Relaxed structures: FeB4

Films of FeB4 with (10-10) faces were cut to different thicknesses. Each has the bulk's composition, and bare surfaces. The in-plane lattice was held at the bulk's, and all atoms relaxed.

FeB4 (P63/mmc), spin-polarized, relaxed in r2SCAN:
{"group": "P6_3/mmc", "cell": {"a": 2.868, "c": 10.048}, "sites": [["B", "4f", "1/3", "2/3", 0.0436], ["B", "4f", "1/3", "2/3", 0.6245], ["Fe", "2c", "1/3", "2/3", 0.25]]}

The (10-10) surface of FeB4 (P63/mmc), 4.9 Å film, spin-polarized, relaxed in r2SCAN:
20
Lattice="2.8682 0 0 0 10.0457 0 0 0 16.2972" pbc="T T F"
B 1.434 5.106 6.367
Fe 1.434 7.534 6.381
B 1.434 9.962 6.367
B 1.434 1.665 6.505
B 1.434 3.358 6.505
B 0 6.014 6.71
B 0 9.054 6.71
B 0 0.716 6.794
B 0 4.307 6.794
Fe 0 2.511 7.995
Fe 0 7.534 8.302
B 0 5.739 9.503
B 0 9.33 9.503
B 0 0.991 9.587
B 0 4.032 9.587
B 1.434 6.688 9.792
B 1.434 8.38 9.792
B 1.434 0.083 9.93
Fe 1.434 2.511 9.916
B 1.434 4.94 9.93

The (10-10) surface of FeB4 (P63/mmc), 4.9 Å film, spin-polarized, relaxed in PBEsol:
20
Lattice="2.8538 0 0 0 9.9448 0 0 0 16.2972" pbc="T T F"
B 1.427 5.308 6.532
Fe 1.427 7.459 6.532
B 1.427 9.609 6.532
B 1.427 1.44 6.645
B 1.427 3.533 6.645
B 0 0.542 7.024
B 0 4.43 7.024
B 0 6.138 7.108
B 0 8.779 7.108
Fe 0 2.486 7.557
Fe 0 7.459 8.74
B 0 1.166 9.189
B 0 3.807 9.189
B 0 5.515 9.273
B 0 9.402 9.273
B 1.427 6.412 9.652
B 1.427 8.505 9.652
B 1.427 0.336 9.766
Fe 1.427 2.486 9.765
B 1.427 4.637 9.766

The (10-10) surface of FeB4 (P63/mmc), 7.4 Å film, spin-polarized, relaxed in r2SCAN:
30
Lattice="2.8682 0 0 0 10.0457 0 0 0 18.7701" pbc="T T F"
B 1.434 1.416 6.547
B 1.434 3.606 6.547
B 1.434 5.32 6.521
B 1.434 9.748 6.521
Fe 1.434 7.534 6.643
B 0 0.543 7.215
B 0 4.479 7.215
B 0 6.147 7.181
B 0 8.922 7.181
Fe 0 2.511 7.443
Fe 0 7.534 8.911
B 0 1.245 9.019
B 0 3.778 9.019
B 0 5.474 8.99
B 0 9.595 8.99
B 1.434 0.451 9.78
B 1.434 4.572 9.78
B 1.434 6.268 9.751
B 1.434 8.801 9.751
Fe 1.434 2.511 9.859
Fe 1.434 7.534 11.327
B 1.434 1.124 11.589
B 1.434 3.899 11.589
B 1.434 5.566 11.555
B 1.434 9.502 11.555
Fe 0 2.511 12.127
B 0 0.298 12.249
B 0 4.725 12.249
B 0 6.439 12.223
B 0 8.629 12.223

The (10-10) surface of FeB4 (P63/mmc), 7.4 Å film, spin-polarized, relaxed in PBEsol:
30
Lattice="2.8538 0 0 0 9.9448 0 0 0 18.7701" pbc="T T F"
B 1.427 5.316 6.541
B 1.427 9.602 6.541
B 1.427 1.382 6.566
B 1.427 3.591 6.566
Fe 1.427 7.459 6.679
B 0 0.516 7.21
B 0 4.456 7.21
B 0 6.131 7.226
B 0 8.786 7.226
Fe 0 2.486 7.445
Fe 0 7.459 8.897
B 0 1.249 9.015
B 0 3.723 9.015
B 0 5.418 9
B 0 9.499 9
B 1.427 0.446 9.77
B 1.427 4.527 9.77
B 1.427 6.222 9.755
B 1.427 8.695 9.755
Fe 1.427 2.486 9.873
Fe 1.427 7.459 11.325
B 1.427 1.158 11.544
B 1.427 3.814 11.544
B 1.427 5.489 11.56
B 1.427 9.429 11.56
Fe 0 2.486 12.091
B 0 0.343 12.23
B 0 4.629 12.23
B 0 6.354 12.204
B 0 8.563 12.204

The (10-10) surface of FeB4 (P63/mmc), 9.9 Å film, spin-polarized, relaxed in r2SCAN:
40
Lattice="2.8682 0 0 0 10.0457 0 0 0 21.243" pbc="T T F"
B 1.434 1.383 6.518
B 1.434 3.64 6.518
B 1.434 5.336 6.494
B 1.434 9.733 6.494
Fe 1.434 7.534 6.602
B 0 0.53 7.217
B 0 4.493 7.217
B 0 6.161 7.169
B 0 8.908 7.169
Fe 0 2.511 7.422
Fe 0 7.534 8.867
B 0 1.187 8.979
B 0 3.836 8.979
B 0 5.515 8.982
B 0 9.554 8.982
Fe 1.434 2.511 9.729
B 1.434 0.414 9.782
B 1.434 4.609 9.782
B 1.434 6.321 9.802
B 1.434 8.748 9.802
B 1.434 1.298 11.441
B 1.434 3.725 11.441
B 1.434 5.437 11.461
Fe 1.434 7.534 11.514
B 1.434 9.632 11.461
B 0 0.492 12.261
B 0 4.531 12.261
B 0 6.21 12.264
B 0 8.859 12.264
Fe 0 2.511 12.376
Fe 0 7.534 13.821
B 0 5.553 14.026
B 0 9.516 14.026
B 0 1.138 14.074
B 0 3.885 14.074
Fe 1.434 2.511 14.641
B 1.434 0.313 14.749
B 1.434 4.71 14.749
B 1.434 6.406 14.725
B 1.434 8.663 14.725

The (10-10) surface of FeB4 (P63/mmc), 9.9 Å film, spin-polarized, relaxed in PBEsol:
40
Lattice="2.8538 0 0 0 9.9448 0 0 0 21.243" pbc="T T F"
B 1.427 5.331 6.542
B 1.427 9.586 6.542
B 1.427 1.368 6.571
B 1.427 3.605 6.571
Fe 1.427 7.459 6.672
B 0 0.507 7.235
B 0 4.466 7.235
B 0 6.14 7.231
B 0 8.777 7.231
Fe 0 2.486 7.436
Fe 0 7.459 8.907
B 0 1.242 8.998
B 0 3.73 8.998
B 0 5.424 8.984
B 0 9.493 8.984
B 1.427 0.429 9.791
Fe 1.427 2.486 9.808
B 1.427 4.544 9.791
B 1.427 6.242 9.781
B 1.427 8.676 9.781
Fe 1.427 7.459 11.435
B 1.427 1.269 11.462
B 1.427 3.703 11.462
B 1.427 5.401 11.452
B 1.427 9.516 11.452
B 0 6.215 12.245
B 0 8.702 12.245
B 0 0.452 12.259
Fe 0 2.486 12.336
B 0 4.521 12.259
Fe 0 7.459 13.807
B 0 1.168 14.013
B 0 3.805 14.013
B 0 5.479 14.008
B 0 9.438 14.008
Fe 1.427 2.486 14.571
B 1.427 0.359 14.701
B 1.427 4.614 14.701
B 1.427 6.34 14.672
B 1.427 8.577 14.672
